Crystal record: YHfTaO6 (P42nm)

This crystal was modelled from ScHfTaO6 (P42nm) by replacing Sc by Y.

How was it computed?
The geometry is from r2SCAN (our DFT code, 500 eV cutoff) under symmetry constraints. Single-point runs followed with the hybrid HSE06 (our DFT code). Values from PBEsol (our DFT code) follow a separate relaxation.

Computing times, on virtual CPUs of a shared AMD EPYC server
Method | k-points | One run
r2SCAN (our DFT code) | 5×5×2 | 47 s on 1 CPU
PBEsol (our DFT code) | 5×5×2 | 38 s on 1 CPU
TM (VASP) | 5×5×2 | not given
r2SCAN+D3(BJ)-ATM (our DFT code) | 5×5×2 | 26 s on 1 CPU
HSE06 (our DFT code) | 3×3×1 | 38 s on 1 CPU
DD-r2SCANH (VASP) | 3×3×1 | not given
One run is the wall time to compute the 18-atom cell from scratch, at fixed geometry with those k-points, plus any analysis of its bands, orbitals and charges, which differs between methods. One run of DD-r2SCANH (VASP) leaves out the run for its permittivity.

A static permittivity above about 25 can be sensitive to the pseudopotentials for Hf and Ta. Programs then differ by 10 to 40%, and two that agree can share an error.

Where are the atoms?
The crystal is tetragonal (P42nm). Its primitive cell in fractional coordinates:
a, b, c = 4.886, 4.886, 9.755 Å; α, β, γ = 90°, 90°, 90°
O 0.1803 0.1803 0.5066
O 0.3197 0.6803 0.0066
O 0.8197 0.8197 0.5066
O 0.6803 0.3197 0.0066
O 0.1986 0.1986 0.8147
O 0.3014 0.6986 0.3147
O 0.8014 0.8014 0.8147
O 0.6986 0.3014 0.3147
O 0.2106 0.2106 0.1795
O 0.2894 0.7106 0.6795
O 0.7894 0.7894 0.1795
O 0.7106 0.2894 0.6795
Y 0 0 0.0003
Y 0.5 0.5 0.5003
Hf 0 0 0.3336
Hf 0.5 0.5 0.8336
Ta 0 0 0.6675
Ta 0.5 0.5 0.1675

What does the calculation predict?
Band gap (eV): r2SCAN gives 4.02, HSE06 gives 5.11, PBEsol gives 3.51
Formation energy (eV/atom): r2SCAN gives −3.567, PBEsol gives −3.336
Volume per atom (Å³): r2SCAN gives 12.94, PBEsol gives 12.83
Mean static permittivity: r2SCAN gives 29.0, PBEsol gives 31.2

In r2SCAN the valence edge is mainly O p; the conduction edge is mainly Ta d and Hf d.

What is known of its stability?
At 0 K, r2SCAN finds no imaginary vibration at the zone centre.